Computed properties of Pd2Co5NiGe4 (Fmm2)

Pd2Co5NiGe4 was built from PtNi3Ge2 (P4mm) by replacing 83.3% of the Ni by Co in an ordered pattern, then replacing Pt by Pd.

How was it computed?
The geometry is from PBEsol (our DFT code, 420 eV cutoff) under symmetry constraints. Values from the machine-learned potential SevenNet-0 and r2SCAN (our DFT code) follow a separate relaxation.

Computing times, on virtual CPUs of a shared AMD EPYC server
Method | k-points | One run
PBEsol (our DFT code) | 6×6×6 | 2.5 min on 1 CPU
r2SCAN (our DFT code) | 6×6×6 | 2.3 min on 2 CPUs
MGGAC (VASP) | 6×6×6 | not given
SevenNet-0 | n/a | under 1 s on 1 CPU
PBEsol+DMFT (w2dynamics) | 8×8×8 | not given
One run is the wall time to compute the 12-atom cell from scratch, at fixed geometry with those k-points, plus any analysis of its bands, orbitals and charges, which differs between methods. DMFT's k-points and times are for primitive cells, which can have fewer atoms, and one run covers its bands and all the iterations of its loop.

Bulk Pd2Co5NiGe4 was computed with parallel spins. At its relaxed geometry under PBEsol, one antiparallel start ends within 15 meV per magnetic atom, so the true order is left open. The k-mesh alone can make changes of about 3% in the density of states, so its trend here is hardly resolved.

Where are the atoms?
data_Pd2Co5NiGe4
_symmetry_space_group_name_H-M 'Fmm2'
_symmetry_Int_Tables_number 42
_cell_length_a 7.074
_cell_length_b 7.078
_cell_length_c 12.1
_cell_angle_alpha 90
_cell_angle_beta 90
_cell_angle_gamma 90
loop_
_atom_site_label
_atom_site_fract_x
_atom_site_fract_y
_atom_site_fract_z
Co1 0 0.2483 0.2445
Co2 0.25 0.25 0.0754
Ni1 0 0 0.5741
Co3 0 0 0.0773
Ge1 0 0.2486 0.444
Ge2 0.2516 0 0.1992
Pd1 0.2538 0 0.3955

What does the calculation predict?
Method | Formation energy (eV/atom) | Spin moment per atom (μB) | Volume per atom (Å³) | Bulk modulus (GPa)
PBEsol | −0.208 | 0.33 | 12.62 | 185
SevenNet-0 | −0.270 | n/a | 13.10 | n/a
r2SCAN | n/a | 0.43 | n/a | n/a

It has no band gap in PBEsol, and the states at the Fermi level are mainly Co d. GAM in the program VASP has no result, as its relaxation didn't settle in 14 steps. Dynamical mean-field theory (PBEsol+DMFT in w2dynamics; U = 7.3 eV and J = 0.88 eV on Co d; U = 8.5 eV and J = 0.93 eV on Ni d; U = 5.1 eV and J = 0.7 eV on Pd d) describes the paramagnet at 600 K. Such results depend on U and J. The paramagnet is a Fermi liquid. It has a mass enhancement of 1.8 and no large unscreened d moment.

What is known of its stability?
At 0 K, PBEsol finds no imaginary vibration at the zone centre, though SevenNet-0 finds it unstable against strain.